Relaxed structures: Fe3Ag3Ga2

Shear strain was applied to Fe3Ag3Ga2 between [010] and [001]. The strain is the decrease of the right angle between them, in hundredths of a radian. Only the atoms relaxed in the strained cells.

Fe3Ag3Ga2 (Pmmm), +1.12% shear strain between [010] and [001], spin-polarized, relaxed in PBE (VASP):
{"group": "P2/m", "cell": {"a": 4.008, "b": 3.934, "c": 7.561, "beta": 90.64}, "sites": [["Ag", "1h", 0.5, 0.5, 0.5], ["Ag", "2n", 0.0004, 0.5, 0.2428], ["Fe", "1e", 0.5, 0.5, 0], ["Fe", "2m", 0.4987, 0, 0.7792], ["Ga", "1a", 0, 0, 0], ["Ga", "1c", 0, 0, 0.5]]}

Fe3Ag3Ga2 (Pmmm), +2.25% shear strain between [010] and [001], spin-polarized, relaxed in PBE (VASP):
{"group": "P2/m", "cell": {"a": 4.008, "b": 3.934, "c": 7.562, "beta": 91.29}, "sites": [["Ag", "1h", 0.5, 0.5, 0.5], ["Ag", "2n", 0.0008, 0.5, 0.2427], ["Fe", "1e", 0.5, 0.5, 0], ["Fe", "2m", 0.4973, 0, 0.7791], ["Ga", "1a", 0, 0, 0], ["Ga", "1c", 0, 0, 0.5]]}

Fe3Ag3Ga2 (Pmmm), +3.38% shear strain between [010] and [001], spin-polarized, relaxed in PBE (VASP):
{"group": "P2/m", "cell": {"a": 4.009, "b": 3.934, "c": 7.562, "beta": 91.94}, "sites": [["Ag", "1h", 0.5, 0.5, 0.5], ["Ag", "2n", 0.0013, 0.5, 0.2426], ["Fe", "1e", 0.5, 0.5, 0], ["Fe", "2m", 0.4959, 0, 0.779], ["Ga", "1a", 0, 0, 0], ["Ga", "1c", 0, 0, 0.5]]}
